Crystal record: BaCuSbTe3 (P21/m)

The starting structure is a calculated one from the Alexandria database (agm005034717).

How was it computed?
Our DFT code relaxed the cell in PBEsol, with our DFT code's soft PAW datasets, plane waves to 420 eV, Gaussian smearing of 0.02 eV. That geometry also served for the hybrid HSE06 (VASP). A copy was also relaxed with the machine-learned potential SevenNet-0.

Computing times, on virtual CPUs of a shared AMD EPYC server
Method | k-points | One run
PBEsol (our DFT code) | 6×3×3 | 96 s on 1 CPU
r2SCAN (VASP) | 6×3×3 | not given
mBEEF (VASP) | 6×3×3 | not given
N12-SX (VASP) | 3×2×2 | not given
HSE06 (VASP) | 4×2×2 | not given
SevenNet-0 | n/a | under 1 s on 1 CPU
One run is the wall time to compute the 12-atom cell from scratch, at fixed geometry with those k-points, plus any analysis of its bands, orbitals and charges, which differs between methods. Semilocal runs correct the energies, forces and stresses of HSE06 (VASP) for a coarse k-mesh, and a single run's time leaves them out.

Spin-orbit coupling is left out of the properties listed below, though the crystal holds Sb and Te. The HSE06 k-mesh is coarse, which can put its gap about 0.05 eV off.

What does the calculation predict?
Property | PBEsol | HSE06 | SevenNet-0
Band gap (eV) | 0.36 | 1.10 | n/a
Formation energy (eV/atom) | −0.632 | n/a | −0.691
Volume per atom (Å³) | 31.49 | n/a | 33.79
Bulk modulus (GPa) | 34 | n/a | 30
Harmonic-mean electron mass (m_e) | 0.192 | 0.212 | n/a
Harmonic-mean hole mass (m_e) | n/a | 0.90 | n/a

In PBEsol the gap is indirect; the valence edge is mainly Te p and Cu d.

What is known of its stability?
At 0 K, PBEsol finds no imaginary vibration at the zone centre.

Where are the atoms?
The crystal is monoclinic (P21/m). Its primitive cell in extended XYZ format, in Å:
12
Lattice="0 4.3502 0 9.3744 0 0.0204 2.2514 0.0001 -9.2616" pbc="T T T"
Cu 1.578 3.263 -3.946
Cu 10.047 1.088 -5.296
Sb 8.125 3.263 -7.891
Sb 3.501 1.088 -1.35
Te 1.395 3.263 -1.233
Te 10.231 1.088 -8.008
Te 5.616 3.263 -1.647
Te 6.009 1.088 -7.595
Te 8.538 3.263 -4.881
Te 3.088 1.088 -4.36
Ba 3.317 3.263 -6.946
Ba 8.308 1.088 -2.295

Sb has 6 Te at 3.03 to 3.05 Å.